Computed properties of MgCdBe2S4 (P3m1)

This crystal was modelled from MgCdHg2Te4 (P3m1; itself made from CdTe by substitution) by replacing Hg by Be, then replacing Te by S.

How was it computed?
Structure relaxed by HSE06 in the program VASP. Relaxed separately: r2SCAN (VASP), the machine-learned potential SevenNet-l3i5+D3(BJ) and PBEsol (VASP).

Computing times, on virtual CPUs of a shared Intel Xeon server
Method | k-points | One run
HSE06 (VASP) | 3×3×1 | 63 s on 1 CPU
PBEsol (VASP) | 8×8×2 | 32 s on 1 CPU
r2SCAN (VASP) | 8×8×2 | 80 s on 1 CPU
SevenNet-l3i5+D3(BJ) | n/a | under 1 s on 1 CPU
One run is the wall time to compute the 8-atom cell from scratch, at fixed geometry with those k-points, plus any analysis of its bands, orbitals and charges, which differs between methods. Semilocal runs correct the energies, forces and stresses of HSE06 (VASP) for a coarse k-mesh, and a single run's time leaves them out.

The formation energy's elemental references include the S8 molecule. The HSE06 k-mesh is coarse, which can put its gap about 0.1 eV off.

Where are the atoms?
The crystal is trigonal (P3m1). Its primitive cell in fractional coordinates:
a, b, c = 3.717, 3.717, 12.621 Å; α, β, γ = 90°, 90°, 120°
Mg 0.6667 0.3333 0.7328
Cd 0.3333 0.6667 0.0219
S 0.3333 0.6667 0.2204
S 0.6667 0.3333 0.4373
S 0.3333 0.6667 0.6531
S 0.6667 0.3333 0.9237
Be 0.6667 0.3333 0.272
Be 0.3333 0.6667 0.4888

Mg has 4 S at 2.37 to 2.41 Å; Be has 4 S at 2.07 to 2.24 Å; Cd has 4 S at 2.48 to 2.51 Å.

What does the calculation predict?
Property | HSE06 | r2SCAN | SevenNet-l3i5+D3(BJ) | PBEsol
Band gap (eV) | 3.25 | 2.64 | n/a | 2.07
Formation energy (eV/atom) | −1.022 | −1.094 | −0.995 | −0.931
Volume per atom (Å³) | 18.88 | 18.98 | 18.42 | 18.62
Mean static permittivity | n/a | n/a | n/a | 8.4
Bulk modulus (GPa) | 71 | 72 | 76 | 71
Harmonic-mean electron mass (m_e) | n/a | 0.353 | n/a | 0.300

In HSE06 the gap is direct; the valence edge is mainly S p; the conduction edge is mainly S s and Cd s.

What is known of its stability?
At 0 K, PBEsol finds no imaginary vibration at the zone centre.